Relaxed structures: Zn3WN4

In Zn3WN4, one W atom in 4 was replaced by V, Mo or Ta. All runs used one cell of 32 atoms, in which the atoms and the lattice relaxed.

Zn3WN4 (Pmn21), relaxed in r2SCAN (our DFT code):
{"group": "Pmn2_1", "cell": {"a": 6.514, "b": 5.635, "c": 5.308}, "sites": [["N", "2a", 0, 0.1433, 0.6165], ["N", "2a", 0, 0.8292, 0.15], ["N", "4b", 0.2366, 0.6735, 0.6161], ["W", "2a", 0, 0.83, 0.5003], ["Zn", "2a", 0, 0.1676, 0.0003], ["Zn", "4b", 0.2487, 0.3324, 0.4995]]}

Zn3WN4 (Pmn21), relaxed in GAM (VASP):
{"group": "Pmn2_1", "cell": {"a": 6.659, "b": 5.762, "c": 5.424}, "sites": [["N", "2a", 0, 0.1356, 0.6132], ["N", "2a", 0, 0.8276, 0.1577], ["N", "4b", 0.2317, 0.6762, 0.6134], ["W", "2a", 0, 0.8292, 0.5], ["Zn", "2a", 0, 0.1647, 0.0007], ["Zn", "4b", 0.2486, 0.3318, 0.4999]]}

Zn3WN4 (Pmn21), relaxed in r2SCAN+SOC (our DFT code):
{"group": "Pmn2_1", "cell": {"a": 6.513, "b": 5.633, "c": 5.308}, "sites": [["N", "2a", 0, 0.1432, 0.6165], ["N", "2a", 0, 0.8291, 0.1502], ["N", "4b", 0.2365, 0.6735, 0.6161], ["W", "2a", 0, 0.83, 0.5003], ["Zn", "2a", 0, 0.1675, 0.0002], ["Zn", "4b", 0.2487, 0.3324, 0.4995]]}

V substituting for W in Zn3WN4 (Pmn21), 1 in 4, relaxed in r2SCAN (our DFT code):
32
Lattice="0 5.6113 5.2975 0 -5.6038 5.2896 6.4784 0.0038 5.2935" pbc="T T T"
N 0 -0.766 2.049
V 0 0.95 2.655
N 0 -4.644 4.478
N 0 0.958 4.453
N 1.706 -1.838 4.672
N 3.245 0.82 4.681
Zn 1.604 -3.748 5.343
W 3.239 -0.951 5.292
Zn 0 -0.895 5.258
Zn 1.594 1.858 5.268
Zn 0 4.704 5.349
N 3.227 -0.958 7.149
N 3.251 4.649 7.153
N 1.496 -3.799 7.34
N 0 -0.811 7.304
N 1.54 1.844 7.312
N 4.983 1.808 7.344
Zn 3.211 -4.653 7.938
Zn 1.59 -1.901 7.945
Zn 4.89 -1.835 7.94
W 0 0.96 7.922
Zn 3.267 0.955 7.942
Zn 4.888 3.706 7.949
Zn 1.589 3.772 7.944
N 1.695 -1.817 9.97
N 4.772 -1.834 9.966
N 3.234 0.824 9.975
N 4.783 3.79 9.974
Zn 4.874 -3.745 10.636
W 3.239 -0.947 10.586
Zn 4.885 1.862 10.562
N 4.939 1.848 12.605

V substituting for W in Zn3WN4 (Pmn21), 1 in 4, relaxed in PBEsol (our DFT code):
32
Lattice="0 5.5863 5.2881 0 -5.5785 5.2798 6.4469 0.0039 5.284" pbc="T T T"
N 0 -0.766 2.041
V 0 0.946 2.649
N 0 0.953 4.446
N 0 -4.624 4.472
N 1.69 -1.835 4.66
N 3.229 0.825 4.667
Zn 1.596 -3.732 5.337
Zn 0 -0.889 5.253
W 3.223 -0.947 5.281
Zn 1.585 1.849 5.264
Zn 0 4.685 5.342
N 3.211 -0.952 7.14
N 3.236 4.63 7.144
N 1.493 -3.78 7.323
N 0 -0.816 7.285
N 1.541 1.841 7.295
N 4.954 1.803 7.328
Zn 3.196 -4.633 7.926
Zn 1.584 -1.893 7.934
Zn 4.866 -1.825 7.929
Zn 3.251 0.95 7.931
W 0 0.955 7.905
Zn 4.862 3.69 7.938
Zn 1.581 3.757 7.933
N 1.679 -1.813 9.948
N 4.757 -1.831 9.944
N 3.218 0.829 9.951
N 4.768 3.769 9.952
Zn 4.862 1.852 10.548
Zn 4.851 -3.728 10.621
W 3.224 -0.943 10.565
N 4.906 1.845 12.579

V substituting for W in Zn3WN4 (Pmn21), 1 in 4, relaxed in GAM (VASP):
32
Lattice="0 5.7519 5.4125 0 -5.7467 5.4069 6.6287 0.0026 5.4097" pbc="T T T"
N 0 -0.753 2.105
V 0 0.98 2.712
N 0 -4.752 4.545
N 0 0.991 4.525
N 1.779 -1.866 4.793
N 3.316 0.789 4.801
Zn 1.644 -3.845 5.449
W 3.314 -0.982 5.41
Zn 0 -0.905 5.373
Zn 1.636 1.904 5.382
Zn 0 4.837 5.454
N 3.307 -0.995 7.264
N 3.322 4.754 7.267
N 1.511 -3.903 7.514
N 0 -0.783 7.487
N 5.118 1.846 7.517
N 1.539 1.87 7.491
Zn 3.287 -4.792 8.107
Zn 1.627 -1.942 8.114
Zn 5.002 -1.885 8.109
W 0 0.987 8.105
Zn 3.342 0.958 8.11
Zn 5.002 3.808 8.117
Zn 1.627 3.864 8.112
N 1.771 -1.852 10.204
N 4.85 -1.864 10.202
N 3.312 0.791 10.211
N 4.858 3.898 10.207
W 3.314 -0.98 10.82
Zn 4.993 1.907 10.792
Zn 4.985 -3.842 10.859
N 5.09 1.872 12.901

V substituting for W in Zn3WN4 (Pmn21), 1 in 4, relaxed in r2SCAN+SOC (our DFT code):
32
Lattice="0 5.613 5.2972 0 -5.6055 5.2893 6.4747 0.0037 5.2932" pbc="T T T"
N 0 -0.765 2.049
V 0 0.951 2.654
N 0 -4.645 4.477
N 0 0.959 4.453
N 1.706 -1.839 4.673
N 3.242 0.818 4.681
Zn 1.604 -3.749 5.342
W 3.237 -0.952 5.292
Zn 0 -0.896 5.257
Zn 1.593 1.859 5.268
Zn 0 4.707 5.348
N 3.225 -0.96 7.148
N 3.249 4.65 7.152
N 1.495 -3.799 7.34
N 0 -0.808 7.303
N 1.538 1.845 7.312
N 4.98 1.81 7.344
Zn 3.209 -4.655 7.937
Zn 1.589 -1.902 7.944
Zn 4.887 -1.836 7.939
W 0 0.961 7.922
Zn 3.265 0.954 7.941
Zn 4.886 3.708 7.948
Zn 1.588 3.773 7.943
N 1.695 -1.818 9.97
N 4.769 -1.836 9.966
N 3.233 0.822 9.974
N 4.78 3.792 9.974
Zn 4.871 -3.746 10.635
W 3.237 -0.948 10.585
Zn 4.881 1.863 10.561
N 4.936 1.848 12.605

Mo substituting for W in Zn3WN4 (Pmn21), 1 in 4, relaxed in r2SCAN (our DFT code):
32
Lattice="0 5.6321 5.3058 0 -5.6311 5.3048 6.5106 0.0005 5.3053" pbc="T T T"
N 0 -0.803 2.037
Mo 0 0.957 2.652
N 0 -4.669 4.508
N 0 0.962 4.504
N 1.715 -1.839 4.689
N 3.256 0.808 4.687
Zn 1.633 -3.761 5.312
W 3.255 -0.957 5.304
Zn 0 -0.943 5.3
Zn 1.635 1.872 5.304
Zn 0 4.692 5.308
N 3.254 -0.962 7.163
N 3.257 4.67 7.164
N 1.539 -3.794 7.344
N 0 -0.806 7.337
N 1.541 1.841 7.34
N 4.972 1.838 7.344
Zn 3.253 -4.687 7.956
Zn 1.615 -1.875 7.961
Zn 4.892 -1.869 7.96
Zn 3.258 0.945 7.957
W 0 0.959 7.954
Zn 1.618 3.763 7.961
Zn 4.895 3.756 7.961
N 1.713 -1.838 9.995
N 4.796 -1.839 9.994
N 3.255 0.809 9.993
N 4.797 3.794 9.995
Zn 4.877 -3.76 10.617
W 3.255 -0.956 10.609
Zn 4.875 1.873 10.61
N 4.97 1.841 12.645

Mo substituting for W in Zn3WN4 (Pmn21), 1 in 4, relaxed in PBEsol (our DFT code):
32
Lattice="0 5.6073 5.2958 0 -5.606 5.2944 6.4803 0.0007 5.2951" pbc="T T T"
N 0 -0.806 2.028
Mo 0 0.953 2.646
N 0 -4.648 4.503
N 0 0.957 4.498
N 1.699 -1.835 4.676
N 3.241 0.813 4.673
Zn 1.625 -3.745 5.306
W 3.24 -0.953 5.293
Zn 0 -0.937 5.293
Zn 1.627 1.863 5.297
Zn 0 4.673 5.301
N 3.239 -0.957 7.154
N 3.242 4.65 7.155
N 1.537 -3.774 7.326
N 0 -0.811 7.318
N 1.541 1.838 7.322
N 4.943 1.833 7.327
Zn 3.237 -4.667 7.943
Zn 1.608 -1.866 7.949
Zn 4.87 -1.859 7.948
Zn 3.243 0.94 7.944
W 0 0.955 7.938
Zn 1.61 3.748 7.949
Zn 4.872 3.74 7.95
N 1.698 -1.834 9.972
N 4.781 -1.835 9.971
N 3.24 0.814 9.968
N 4.783 3.773 9.973
Zn 4.855 -3.744 10.601
W 3.24 -0.952 10.588
Zn 4.853 1.864 10.592
N 4.939 1.838 12.617

Mo substituting for W in Zn3WN4 (Pmn21), 1 in 4, relaxed in GAM (VASP):
32
Lattice="0 5.76 5.4218 0 -5.759 5.4208 6.6554 0.0005 5.4213" pbc="T T T"
N 0 -0.777 2.099
Mo 0 0.983 2.713
N 0 -4.765 4.565
N 0 0.993 4.56
N 1.785 -1.865 4.806
N 3.328 0.782 4.808
Zn 1.669 -3.85 5.426
W 3.328 -0.983 5.422
Zn 0 -0.949 5.413
Zn 1.674 1.912 5.418
Zn 0 4.816 5.421
N 3.326 -0.993 7.278
N 3.329 4.766 7.278
N 1.541 -3.896 7.519
N 0 -0.78 7.515
N 1.542 1.866 7.515
N 5.115 1.863 7.52
Zn 3.325 -4.811 8.128
Zn 1.65 -1.914 8.133
Zn 5.001 -1.908 8.133
Zn 3.33 0.949 8.128
W 0 0.985 8.13
Zn 5.005 3.846 8.133
Zn 1.655 3.851 8.133
N 1.784 -1.863 10.228
N 4.87 -1.864 10.227
N 3.327 0.783 10.229
N 4.871 3.896 10.229
Zn 4.986 -3.85 10.848
W 3.328 -0.983 10.843
Zn 4.982 1.913 10.839
N 5.113 1.867 12.936

Mo substituting for W in Zn3WN4 (Pmn21), 1 in 4, relaxed in r2SCAN+SOC (our DFT code):
32
Lattice="0 5.631 5.3055 0 -5.63 5.3045 6.5093 0.0005 5.305" pbc="T T T"
N 0 -0.803 2.037
Mo 0 0.957 2.652
N 0 -4.667 4.507
N 0 0.962 4.504
N 1.715 -1.838 4.689
N 3.255 0.807 4.687
Zn 1.633 -3.76 5.312
W 3.255 -0.957 5.304
Zn 0 -0.943 5.3
Zn 1.635 1.872 5.304
Zn 0 4.692 5.308
N 3.253 -0.962 7.162
N 3.256 4.669 7.162
N 1.539 -3.793 7.343
N 0 -0.805 7.337
N 1.54 1.84 7.34
N 4.971 1.837 7.344
Zn 3.252 -4.686 7.956
Zn 1.615 -1.874 7.96
Zn 4.891 -1.868 7.96
Zn 3.257 0.944 7.956
W 0 0.959 7.954
Zn 1.618 3.762 7.961
Zn 4.894 3.756 7.961
N 1.714 -1.837 9.995
N 4.794 -1.838 9.994
N 3.254 0.808 9.992
N 4.795 3.794 9.995
Zn 4.876 -3.76 10.617
W 3.255 -0.956 10.609
Zn 4.874 1.872 10.609
N 4.969 1.841 12.645

Mo substituting for W in Zn3WN4 (Pmn21), 1 in 4, relaxed in HSE06 (our DFT code):
32
Lattice="0 5.6549 5.3135 0 -5.6538 5.3124 6.5343 0.0005 5.3129" pbc="T T T"
N 0 -0.786 2.049
Mo 0 0.961 2.657
N 0 -4.684 4.503
N 0 0.969 4.494
N 1.733 -1.841 4.703
N 3.268 0.797 4.702
Zn 1.64 -3.777 5.317
W 3.267 -0.962 5.313
Zn 0 -0.941 5.303
Zn 1.643 1.879 5.308
Zn 0 4.719 5.312
N 3.265 -0.97 7.163
N 3.269 4.684 7.164
N 1.528 -3.818 7.363
N 0 -0.794 7.354
N 1.535 1.842 7.357
N 5.007 1.836 7.364
Zn 3.264 -4.713 7.964
Zn 1.619 -1.882 7.969
Zn 4.911 -1.875 7.969
Zn 3.27 0.941 7.964
W 0 0.964 7.966
Zn 1.623 3.78 7.969
Zn 4.916 3.772 7.97
N 1.731 -1.838 10.017
N 4.801 -1.84 10.015
N 3.267 0.797 10.015
N 4.803 3.816 10.017
Zn 4.895 -3.777 10.63
W 3.267 -0.961 10.626
Zn 4.891 1.88 10.621
N 4.999 1.843 12.669

Ta substituting for W in Zn3WN4 (Pmn21), 1 in 4, relaxed in r2SCAN (our DFT code):
32
Lattice="0 5.6461 5.3166 0 -5.6439 5.3143 6.5234 0.0011 5.3154" pbc="T T T"
N 0 -0.879 2.017
Ta 0 0.959 2.654
N 0 -4.682 4.517
N 0 0.965 4.583
N 1.721 -1.84 4.689
N 3.263 0.817 4.692
Zn 1.64 -3.761 5.335
W 3.26 -0.955 5.308
Zn 0 -0.916 5.317
Zn 1.619 1.874 5.32
Zn 0 4.695 5.335
N 3.266 -0.955 7.166
N 3.258 4.69 7.167
N 1.598 -3.772 7.331
N 4.925 1.873 7.333
N 0 -0.826 7.367
N 1.539 1.836 7.364
Zn 3.254 -4.685 7.971
Zn 1.636 -1.889 7.972
Zn 4.912 -1.879 7.969
W 0 0.95 7.975
Zn 3.269 0.96 7.973
Zn 1.611 3.766 7.97
Zn 4.888 3.756 7.974
N 1.726 -1.837 10.006
N 4.803 -1.839 10.005
N 3.26 0.818 10.008
N 4.797 3.808 10.007
W 3.263 -0.954 10.623
Zn 4.904 1.875 10.635
Zn 4.883 -3.76 10.651
N 4.984 1.837 12.679

Ta substituting for W in Zn3WN4 (Pmn21), 1 in 4, relaxed in PBEsol (our DFT code):
32
Lattice="0 5.6211 5.3057 0 -5.6197 5.3041 6.4918 0.0007 5.3049" pbc="T T T"
N 0 -0.882 2.009
Ta 0 0.955 2.649
N 0 -4.663 4.51
N 0 0.96 4.578
N 1.705 -1.839 4.677
N 3.248 0.821 4.679
Zn 1.63 -3.747 5.329
W 3.244 -0.952 5.296
Zn 0 -0.913 5.308
Zn 1.612 1.866 5.312
Zn 0 4.679 5.327
N 3.25 -0.95 7.156
N 3.242 4.67 7.157
N 1.597 -3.753 7.314
N 0 -0.832 7.345
N 1.54 1.832 7.344
N 4.895 1.868 7.315
Zn 3.238 -4.668 7.96
Zn 1.628 -1.881 7.961
Zn 4.887 -1.87 7.957
W 0 0.945 7.955
Zn 3.254 0.952 7.961
Zn 4.864 3.74 7.962
Zn 1.605 3.751 7.958
N 1.709 -1.833 9.983
N 4.787 -1.838 9.981
N 3.244 0.822 9.983
N 4.783 3.787 9.984
Zn 4.862 -3.746 10.634
W 3.248 -0.951 10.601
Zn 4.879 1.866 10.617
N 4.952 1.833 12.649

Ta substituting for W in Zn3WN4 (Pmn21), 1 in 4, relaxed in GAM (VASP):
32
Lattice="0 5.7832 5.4337 0 -5.7809 5.4313 6.6714 0.0011 5.4325" pbc="T T T"
N 0 -0.853 2.08
Ta 0 0.987 2.714
N 0 -4.784 4.581
N 0 0.998 4.641
N 1.795 -1.867 4.809
N 3.337 0.788 4.813
W 3.337 -0.985 5.426
Zn 0 -0.916 5.43
Zn 1.653 1.914 5.433
Zn 1.679 -3.855 5.453
Zn 0 4.828 5.453
N 3.341 -0.99 7.281
N 3.33 4.792 7.282
N 1.6 -3.88 7.512
N 0 -0.794 7.547
N 1.539 1.863 7.542
N 5.072 1.902 7.514
Zn 3.328 -4.814 8.138
Zn 1.671 -1.932 8.141
Zn 5.027 -1.923 8.139
Zn 3.344 0.968 8.14
Zn 5 3.85 8.143
Zn 1.645 3.859 8.14
W 0 0.98 8.159
N 1.797 -1.867 10.242
N 4.877 -1.866 10.242
N 3.335 0.789 10.245
N 4.874 3.915 10.243
Zn 4.992 -3.853 10.885
W 3.335 -0.984 10.859
Zn 5.018 1.915 10.865
N 5.132 1.864 12.974

Ta substituting for W in Zn3WN4 (Pmn21), 1 in 4, relaxed in r2SCAN+SOC (our DFT code):
32
Lattice="0 5.6458 5.3163 0 -5.6434 5.3137 6.5212 0.0012 5.315" pbc="T T T"
N 0 -0.878 2.017
Ta 0 0.959 2.654
N 0 -4.681 4.517
N 0 0.965 4.583
N 1.721 -1.84 4.69
N 3.262 0.815 4.692
Zn 1.64 -3.762 5.334
W 3.259 -0.955 5.307
Zn 0 -0.917 5.316
Zn 1.619 1.874 5.319
Zn 0 4.695 5.335
N 3.264 -0.955 7.165
N 3.257 4.69 7.166
N 1.596 -3.771 7.331
N 4.925 1.873 7.333
N 0 -0.823 7.366
N 1.538 1.836 7.364
Zn 3.252 -4.685 7.97
Zn 1.635 -1.889 7.971
Zn 4.91 -1.878 7.967
W 0 0.951 7.975
Zn 3.269 0.96 7.971
Zn 1.611 3.767 7.969
Zn 4.887 3.756 7.972
N 1.726 -1.837 10.006
N 4.8 -1.839 10.005
N 3.259 0.817 10.007
N 4.795 3.808 10.007
Zn 4.882 -3.76 10.649
W 3.262 -0.954 10.622
Zn 4.902 1.875 10.634
N 4.983 1.837 12.678

Ta substituting for W in Zn3WN4 (Pmn21), 1 in 4, relaxed in HSE06 (our DFT code):
32
Lattice="0 5.6826 5.3282 0 -5.6735 5.3186 6.5491 0.0046 5.3234" pbc="T T T"
N 0 -0.876 2.024
Ta 0 0.964 2.654
N 0 -4.7 4.511
N 0 0.977 4.578
N 1.74 -1.838 4.705
N 3.277 0.807 4.709
Zn 1.644 -3.78 5.338
W 3.276 -0.959 5.318
Zn 0 -0.907 5.321
Zn 1.624 1.886 5.322
Zn 0 4.731 5.341
N 3.283 -0.96 7.167
N 3.266 4.718 7.172
N 1.593 -3.79 7.351
N 0 -0.804 7.385
N 1.531 1.846 7.379
N 4.956 1.888 7.356
Zn 3.266 -4.711 7.974
Zn 1.64 -1.893 7.978
Zn 4.927 -1.894 7.978
W 0 0.963 7.991
Zn 3.283 0.967 7.979
Zn 1.622 3.784 7.982
Zn 4.909 3.785 7.983
N 1.745 -1.836 10.027
N 4.809 -1.833 10.029
N 3.272 0.811 10.032
N 4.804 3.842 10.031
W 3.273 -0.955 10.641
Zn 4.925 1.89 10.645
Zn 4.906 -3.775 10.661
N 5.018 1.85 12.703
